Relaxed structures: ZnCO3

Hydrostatic pressure was applied to ZnCO3. The atoms and the lattice relaxed at each pressure.

ZnCO3 (R-3c), at 15 GPa, relaxed in PBEsol (VASP):
{"group": "R-3c", "cell": {"a": 4.58, "c": 14.033}, "sites": [["C", "6a", 0, 0, 0.25], ["O", "18e", 0, 0.2802, 0.25], ["Zn", "6b", 0, 0, 0]]}

ZnCO3 (R-3c), at 20 GPa, relaxed in PBEsol (VASP):
{"group": "R-3c", "cell": {"a": 4.56, "c": 13.81}, "sites": [["C", "6a", 0, 0, 0.25], ["O", "18e", 0, 0.2808, 0.75], ["Zn", "6b", 0, 0, 0]]}
